Relaxed structures: La2FeNiGa4

Biaxial strain was applied to La2FeNiGa4 in the (001) plane. Positive strain is tensile. Indices refer to the conventional cell of the ordered crystal (Amm2). The atoms and the rest of the lattice relaxed, so that the only stress is the imposed one.

La2FeNiGa4 (Amm2), +1.2% biaxial strain in the (001) plane, spin-polarized, relaxed in PBE (VASP):
{"group": "Amm2", "cell": {"a": 4.33, "b": 4.332, "c": 17.62}, "sites": [["Fe", "2b", 0.5, 0, 0.5699], ["Ga", "2a", 0, 0, 0.4998], ["Ga", "2b", 0.5, 0, 0.2922], ["Ga", "2b", 0.5, 0, 0.7095], ["Ga", "2b", 0.5, 0, 0.9998], ["La", "2a", 0, 0, 0.1409], ["La", "2a", 0, 0, 0.8581], ["Ni", "2b", 0.5, 0, 0.4297]]}

La2FeNiGa4 (Amm2), +2.4% biaxial strain in the (001) plane, spin-polarized, relaxed in PBE (VASP):
{"group": "Amm2", "cell": {"a": 4.381, "b": 4.383, "c": 17.49}, "sites": [["Fe", "2b", 0.5, 0, 0.5691], ["Ga", "2a", 0, 0, 0.4999], ["Ga", "2b", 0.5, 0, 0.2922], ["Ga", "2b", 0.5, 0, 0.7094], ["Ga", "2b", 0.5, 0, 0.9999], ["La", "2a", 0, 0, 0.1413], ["La", "2a", 0, 0, 0.858], ["Ni", "2b", 0.5, 0, 0.4302]]}

La2FeNiGa4 (Amm2), +3.6% biaxial strain in the (001) plane, spin-polarized, relaxed in PBE (VASP):
{"group": "Amm2", "cell": {"a": 4.432, "b": 4.435, "c": 17.37}, "sites": [["Fe", "2b", 0.5, 0, 0.5684], ["Ga", "2a", 0, 0, 0.5001], ["Ga", "2b", 0.5, 0, 0.2921], ["Ga", "2b", 0.5, 0, 0.7094], ["Ga", "2b", 0.5, 0, 0.9999], ["La", "2a", 0, 0, 0.1416], ["La", "2a", 0, 0, 0.858], ["Ni", "2b", 0.5, 0, 0.4305]]}

La2FeNiGa4 (Amm2), +3.6% biaxial strain in the (001) plane, other dimensions held, spin-polarized, relaxed in PBE (VASP):
{"group": "Amm2", "cell": {"a": 4.432, "b": 4.435, "c": 17.761}, "sites": [["Fe", "2b", 0.5, 0, 0.5683], ["Ga", "2a", 0, 0, 0.5], ["Ga", "2b", 0.5, 0, 0.2929], ["Ga", "2b", 0.5, 0, 0.7088], ["Ga", "2b", 0.5, 0, 0.9999], ["La", "2a", 0, 0, 0.1409], ["La", "2a", 0, 0, 0.8583], ["Ni", "2b", 0.5, 0, 0.4308]]}
